Trigonal CsRbPdSi2 from first principles

This crystal was derived from CsRbPtC2 (P3m1) by replacing Pt by Pd, then replacing C by Si.

The geometry is from PBEsol (GPAW, 500 eV cutoff) under symmetry constraints. Values from the hybrid HSE06 (our DFT code), the machine-learned potential PET-OMat-S and r2SCAN (our DFT code) follow a separate relaxation.

Computing times, on virtual CPUs of a shared AMD EPYC server
Method | k-points | One run
PBEsol (GPAW) | 6×6×5 | not given
r2SCAN (our DFT code) | 6×6×5 | 54 s on 1 CPU
HSE06 (our DFT code) | 3×3×3 | 50 s on 1 CPU
PET-OMat-S | n/a | under 1 s on 1 CPU
One run is the wall time to compute the 5-atom cell from scratch, at fixed geometry with those k-points, plus any analysis of its bands, orbitals and charges, which differs between methods. Semilocal runs correct the energies, forces and stresses of HSE06 (our DFT code) for a coarse k-mesh, and a single run's time leaves them out.

An atom moved by 1.1 Å as the cell relaxed, so its bonds may not be those that it was built with. The HSE06 k-mesh is coarse, which can put its gap about 0.05 eV off.

The crystal is trigonal (P3m1). Its primitive cell in extended XYZ format, in Å:
5
Lattice="6.0006 0 0 -3.0003 5.1967 0 0 0 6.6803" pbc="T T T"
Si 3 1.732 1.086
Si 3 1.732 3.213
Rb 0 3.464 2.207
Cs 0 0 5.539
Pd 3 1.732 5.489

Rb has 6 Si at 3.61 to 3.64 Å.

Property | PBEsol | HSE06 | PET-OMat-S | r2SCAN
Band gap (eV) | 0.46 | 0.96 | n/a | 0.61
Formation energy (eV/atom) | 0.036 | −0.062 | −0.036 | −0.059
Volume per atom (Å³) | 41.66 | 43.82 | 43.82 | 43.15
Bulk modulus (GPa) | 19 | n/a | 19 | 19
Harmonic-mean electron mass (m_e) | 0.364 | 0.383 | n/a | 0.356
Harmonic-mean hole mass (m_e) | 0.64 | 0.65 | n/a | 0.60
Shear modulus (GPa) | 8 | n/a | 8 | 8

In PBEsol the gap is direct; the valence edge is mainly Pd d and Si p. LDA in our DFT code disagrees on the harmonic-mean electron mass, giving 0.235 m_e. OFR2 in the program VASP has no result, as it failed a test of convergence.

At 0 K, PBEsol finds no imaginary vibration at the zone centre, though r2SCAN finds a vibration that is very soft or unstable. In PBEsol it is unstable against its elements.